Relaxed structures: LaCoNiP2

The outermost plane of La on both faces of a (100) film of LaCoNiP2 was replaced by Sc, Y or Gd. The film has 20 atoms in its cell. They relaxed, at the in-plane lattice that an earlier step gave it.

A (100) film of LaCoNiP2, about 8 Å thick, spin-polarized, relaxed in PBEsol:
20
Lattice="3.7934 0 0 0 10.7614 0 0 0 18.6901" pbc="T T F"
P 1.897 2.215 6.42
P 1.897 8.633 6.501
La 1.897 5.327 6.579
Co 0 3.053 6.917
Ni 0 7.733 6.917
La 0 0.017 7.699
Ni 1.897 2.965 8.559
Co 1.897 7.766 8.558
P 0 4.166 8.762
P 0 6.553 8.75
P 1.897 1.172 9.94
P 1.897 9.546 9.928
Co 0 2.385 10.132
Ni 0 8.346 10.131
La 1.897 5.398 10.991
Ni 1.897 2.352 11.773
Co 1.897 8.434 11.773
La 0 10.708 12.111
P 0 3.252 12.189
P 0 7.595 12.27

A (100) film of LaCoNiP2, about 8 Å thick, with Sc for the outermost La, relaxed in PBEsol:
20
Lattice="3.7934 0 0 0 10.7614 0 0 0 18.8528" pbc="T T F"
P 1.897 2.492 6.436
P 1.897 8.527 6.566
Co 0 3.195 7.044
Ni 0 7.637 7.015
Sc 1.897 5.269 7.166
La 0 0.001 7.743
Co 1.897 7.701 8.631
Ni 1.897 2.935 8.658
P 0 4.162 8.949
P 0 6.508 8.872
P 1.897 9.542 9.903
P 1.897 1.127 9.981
Co 0 2.32 10.221
Ni 0 8.316 10.195
La 1.897 5.382 11.11
Sc 0 10.65 11.686
Ni 1.897 2.257 11.838
Co 1.897 8.576 11.809
P 0 3.146 12.286
P 0 7.873 12.417

A (100) film of LaCoNiP2, about 8 Å thick, with Y for the outermost La, relaxed in PBEsol:
20
Lattice="3.7934 0 0 0 10.7614 0 0 0 18.8528" pbc="T T F"
P 1.897 2.347 6.449
P 1.897 8.538 6.566
Y 1.897 5.333 6.899
Co 0 3.113 7.008
Ni 0 7.666 7.023
La 0 0.009 7.754
Ni 1.897 2.966 8.634
Co 1.897 7.748 8.656
P 0 4.166 8.877
P 0 6.54 8.88
P 1.897 1.159 9.973
P 1.897 9.547 9.976
Co 0 2.367 10.196
Ni 0 8.347 10.219
La 1.897 5.39 11.099
Ni 1.897 2.286 11.83
Co 1.897 8.494 11.845
Y 0 10.714 11.954
P 0 3.157 12.287
P 0 7.728 12.404

A (100) film of LaCoNiP2, about 8 Å thick, with Gd for the outermost La, spin-polarized, relaxed in PBEsol:
20
Lattice="3.7934 0 0 0 10.7614 0 0 0 18.8528" pbc="T T F"
P 1.897 2.312 6.468
P 1.897 8.562 6.572
Gd 1.897 5.331 6.854
Co 0 3.098 7.011
Ni 0 7.686 7.022
La 0 0.013 7.752
Ni 1.897 2.97 8.639
Co 1.897 7.746 8.652
P 0 4.171 8.874
P 0 6.537 8.87
P 1.897 1.156 9.982
P 1.897 9.552 9.979
Co 0 2.366 10.201
Ni 0 8.35 10.214
La 1.897 5.394 11.101
Ni 1.897 2.305 11.831
Co 1.897 8.479 11.842
Gd 0 10.711 11.999
P 0 3.181 12.281
P 0 7.692 12.385
